Crystal record: CaLaPdAu (F-43m)

The starting structure is a calculated one from the Alexandria database (agm001375121).

How was it computed?
Our DFT code relaxed the cell in r2SCAN, with our DFT code's soft PAW datasets, plane waves to 500 eV, Gaussian smearing of 0.1 eV. That geometry also served for the hybrid HSE06 (our DFT code) and the hybrid HSEsol+SOC (our DFT code). A copy was also relaxed with PBEsol (our DFT code).

Computing times, on virtual CPUs of a shared AMD EPYC server
Method | k-points | One run
r2SCAN (our DFT code) | 8×8×8 | 22 s on 1 CPU
r2SCAN (VASP) | 8×8×8 | not given
PBEsol (our DFT code) | 8×8×8 | 14 s on 1 CPU
rMS-RPBEl (VASP) | 8×8×8 | not given
r2SCAN+SOC (our DFT code) | 8×8×8 | 46 s on 1 CPU
HSE06 (our DFT code) | 8×8×8 | 38 s on 6 CPUs
HSEsol+SOC (our DFT code) | 8×8×8 | 2.2 min on 16 CPUs
One run is the wall time to compute the 4-atom cell from scratch, at fixed geometry with those k-points, plus any analysis of its bands, orbitals and charges, which differs between methods.

The Fermi velocity is from interpolated bands, which at times puts it 10 to 20% too low. HSE06 tends to make a metal's bands too wide and its moments too large, so a GGA is often nearer to measurement. HSEsol+SOC tends to make a metal's bands too wide and its moments too large, so a GGA is often nearer to measurement. HSEsol is HSE06's screened hybrid on PBEsol in place of PBE. The density of states is a broadened average over interpolated bands, and can be 20% or more from the value at the Fermi level itself.

Where are the atoms?
{"space_group": "F-43m (No. 216)", "abc_angstrom": [7.295, 7.295, 7.295], "angles": [90, 90, 90], "sites": [["Ca", "4a", 0, 0, 0], ["Pd", "4c", 0.25, 0.25, 0.25], ["La", "4b", 0, 0, 0.5], ["Au", "4d", 0.25, 0.25, 0.75]]}

What is known of its stability?
At 0 K, PBEsol finds no imaginary vibration at the zone centre, though the machine-learned potential SevenNet-0 finds a vibration that is very soft or unstable.

What does the calculation predict?
Property | Method and value
Formation energy (eV/atom) | r2SCAN gives −0.805, PBEsol gives −0.727
Volume per atom (Å³) | r2SCAN gives 24.26, PBEsol gives 23.38
Bulk modulus (GPa) | PBEsol gives 71
Density of states at E_F (states/eV per atom) | r2SCAN gives 0.59, HSE06 gives 0.51, PBEsol gives 0.60, HSEsol+SOC gives 0.50
Shear modulus (GPa) | PBEsol gives 24
Debye temperature from elasticity (K) | PBEsol gives 195
Highest phonon at Γ (cm⁻¹) | PBEsol gives 178
Mean Fermi velocity (10⁵ m/s) | r2SCAN gives 5.8, HSE06 gives 6.7, PBEsol gives 5.7, HSEsol+SOC gives 6.2

It has no band gap in r2SCAN. It has none in HSE06 or HSEsol+SOC either.